Relaxed structures: MgZn3O4

Films of MgZn3O4 with (11-20) faces were cut to different thicknesses. Each has the bulk's composition, and bare surfaces. Indices refer to the conventional cell of the ordered crystal (R3m). On the cubic axes of the simpler crystal in which Mg and Zn aren't told apart, (11-20) is of the type {110}. The in-plane lattice was held at the bulk's, and all atoms relaxed.

MgZn3O4 (R3m), relaxed in PBEsol:
{"group": "R3m", "cell": {"a": 3.224, "c": 31.446}, "sites": [["Mg", "3a", 0, 0, 0.2507], ["O", "3a", 0, 0, 0.1878], ["O", "3a", 0, 0, 0.4373], ["O", "3a", 0, 0, 0.6874], ["O", "3a", 0, 0, 0.9372], ["Zn", "3a", 0, 0, 0.4999], ["Zn", "3a", 0, 0, 0.75], ["Zn", "3a", 0, 0, 0.9997]]}

The (11-20) surface of MgZn3O4 (R3m), 4.8 Å film, relaxed in PBEsol:
24
Lattice="10.6459 0 0 -0.9765 5.4985 0 0 0 16.2243" pbc="T T F"
O 7.253 0.292 6.485
O 4.267 1.613 6.512
O 1.431 2.99 6.533
O 9.152 4.417 6.486
Mg 2.402 1.382 6.594
Zn 5.423 0.197 6.717
Zn -0.397 2.945 6.71
Zn 7.315 4.279 6.722
O 1.904 0.245 8.112
Zn 7.727 1.338 8.112
O 9.648 1.672 8.112
Zn 4.767 2.674 8.112
O 6.722 3.019 8.112
Mg 1.947 4.058 8.112
O 3.872 4.409 8.112
Zn 9.635 5.466 8.112
Zn 5.423 0.197 9.507
Zn -0.397 2.945 9.514
Zn 7.315 4.279 9.502
Mg 2.402 1.382 9.63
O 7.253 0.292 9.739
O 4.267 1.613 9.712
O 1.431 2.99 9.692
O 9.152 4.417 9.738

The (11-20) surface of MgZn3O4 (R3m), 4.8 Å film, relaxed in r2SCAN:
24
Lattice="10.6561 0.0022 0 -0.9763 5.4972 0 0 0 16.2243" pbc="T T F"
O 7.256 0.291 6.499
O 4.27 1.613 6.522
O 1.433 2.987 6.547
O 9.162 4.415 6.499
Mg 2.411 1.388 6.595
Zn 5.422 0.187 6.704
Zn -0.4 2.933 6.695
Zn 7.321 4.272 6.704
O 1.914 0.253 8.112
Zn 7.739 1.349 8.112
O 9.661 1.68 8.112
Zn 4.778 2.685 8.112
O 6.731 3.029 8.112
Mg 1.949 4.065 8.112
O 3.869 4.414 8.112
Zn 9.653 5.475 8.112
Zn 5.422 0.187 9.52
Zn -0.4 2.933 9.529
Zn 7.321 4.272 9.52
Mg 2.411 1.388 9.63
O 7.256 0.291 9.725
O 4.27 1.613 9.703
O 1.433 2.987 9.677
O 9.162 4.415 9.726

The (11-20) surface of MgZn3O4 (R3m), 6.4 Å film, relaxed in PBEsol:
32
Lattice="10.6459 0 0 -0.9765 5.4985 0 0 0 17.8364" pbc="T T F"
O 7.235 0.289 6.49
O 4.289 1.613 6.49
O 1.417 2.999 6.542
O 9.168 4.436 6.485
Mg 2.421 1.414 6.587
Zn 5.41 0.176 6.805
Zn -0.41 2.946 6.764
Zn 7.339 4.313 6.785
Zn 7.719 1.356 8.043
Zn 4.81 2.701 8.005
O 1.934 0.292 8.096
O 9.649 1.684 8.131
O 6.745 3.051 8.125
Mg 1.918 4.075 8.086
O 3.852 4.402 8.145
Zn -0.975 5.492 8.056
O 7.233 0.301 9.712
O 4.34 1.653 9.692
O 1.446 3.041 9.74
O 9.161 4.433 9.705
Mg 2.406 1.325 9.751
Zn -0.487 2.743 9.78
Zn 7.231 4.105 9.794
Zn 4.321 5.45 9.832
Zn 4.922 2.925 11.032
Zn 0.078 0.197 11.072
Zn 7.828 1.564 11.051
Mg 1.932 4.164 11.249
O 1.906 0.25 11.295
O 6.747 3.039 11.346
O 3.801 4.362 11.346
O 9.656 1.687 11.351

The (11-20) surface of MgZn3O4 (R3m), 6.4 Å film, relaxed in r2SCAN:
32
Lattice="10.6561 0.0022 0 -0.9763 5.4972 0 0 0 17.8364" pbc="T T F"
O 7.239 0.288 6.502
O 4.289 1.613 6.501
O 9.177 4.432 6.492
Mg 2.427 1.416 6.589
O 1.421 2.993 6.56
Zn -0.412 2.935 6.75
Zn 5.409 0.169 6.789
Zn 7.343 4.303 6.762
Zn 7.731 1.363 8.046
Zn 4.818 2.71 8.007
O 1.94 0.294 8.096
O 9.662 1.69 8.133
O 6.754 3.058 8.123
Mg 1.922 4.078 8.089
O 3.85 4.409 8.145
Zn -0.972 5.494 8.054
O 7.242 0.309 9.714
Mg 2.41 1.33 9.748
O 4.338 1.66 9.692
O 1.452 3.043 9.74
O 9.173 4.438 9.703
Zn -0.484 2.746 9.782
Zn 7.243 4.111 9.791
Zn 4.329 5.459 9.829
Zn 4.921 2.918 11.047
Zn 0.076 0.186 11.087
Zn 7.831 1.554 11.075
Mg 1.939 4.165 11.247
O 1.909 0.244 11.276
O 9.665 1.684 11.344
O 6.751 3.037 11.334
O 3.801 4.362 11.336

The (11-20) surface of MgZn3O4 (R3m), 8.1 Å film, relaxed in PBEsol:
40
Lattice="10.6459 0 0 -0.9765 5.4985 0 0 0 19.4485" pbc="T T F"
O 7.253 0.308 6.494
O 4.283 1.633 6.511
O 1.422 3.01 6.526
O 9.167 4.441 6.493
Mg 2.415 1.42 6.586
Zn -0.404 2.954 6.746
Zn 5.427 0.211 6.771
Zn 7.336 4.315 6.77
O 1.927 0.293 8.094
Zn 7.733 1.354 8.081
O 9.662 1.688 8.119
Zn 4.796 2.698 8.062
O 6.74 3.045 8.109
Mg 1.925 4.085 8.074
O 3.859 4.421 8.113
Zn 9.662 5.48 8.089
O 7.261 0.319 9.724
Mg 2.379 1.327 9.724
O 4.328 1.676 9.724
Zn -0.474 2.739 9.724
O 1.463 3.073 9.724
Zn 7.224 4.086 9.724
O 9.169 4.442 9.724
Zn 4.347 5.471 9.724
O 9.662 1.688 11.33
O 6.74 3.045 11.339
O 3.859 4.421 11.336
O 1.927 0.293 11.355
Zn 7.733 1.354 11.368
Zn 4.796 2.698 11.387
Mg 1.925 4.085 11.374
Zn 9.662 5.48 11.36
Zn 5.427 0.211 12.678
Zn -0.404 2.954 12.702
Zn 7.336 4.315 12.678
Mg 2.415 1.42 12.863
O 4.283 1.633 12.938
O 1.422 3.01 12.922
O 7.253 0.308 12.954
O 9.167 4.441 12.955

The (11-20) surface of MgZn3O4 (R3m), 8.1 Å film, relaxed in r2SCAN:
40
Lattice="10.6561 0.0022 0 -0.9763 5.4972 0 0 0 19.4485" pbc="T T F"
O 7.256 0.305 6.506
O 4.283 1.63 6.521
O 1.426 3.003 6.546
O 9.178 4.438 6.502
Mg 2.422 1.421 6.59
Zn -0.406 2.942 6.731
Zn 7.342 4.305 6.747
Zn 5.425 0.2 6.755
O 1.934 0.297 8.098
Zn 7.742 1.36 8.081
O 9.672 1.692 8.118
Zn 4.805 2.706 8.063
O 6.749 3.053 8.108
Mg 1.928 4.089 8.079
O 3.856 4.425 8.113
Zn 9.677 5.486 8.09
O 7.265 0.325 9.724
Mg 2.387 1.332 9.724
O 4.33 1.682 9.724
Zn -0.473 2.74 9.724
O 1.467 3.074 9.724
Zn 7.235 4.092 9.724
O 9.181 4.446 9.724
Zn 4.351 5.475 9.724
O 9.672 1.692 11.331
O 6.749 3.053 11.341
O 3.856 4.425 11.335
O 1.934 0.297 11.351
Zn 7.742 1.36 11.367
Zn 4.805 2.706 11.385
Mg 1.928 4.089 11.37
Zn 9.677 5.486 11.359
Zn 5.425 0.2 12.694
Zn -0.406 2.942 12.718
Zn 7.342 4.305 12.702
O 7.256 0.305 12.943
Mg 2.422 1.421 12.859
O 4.283 1.63 12.927
O 1.426 3.003 12.903
O 9.178 4.438 12.946
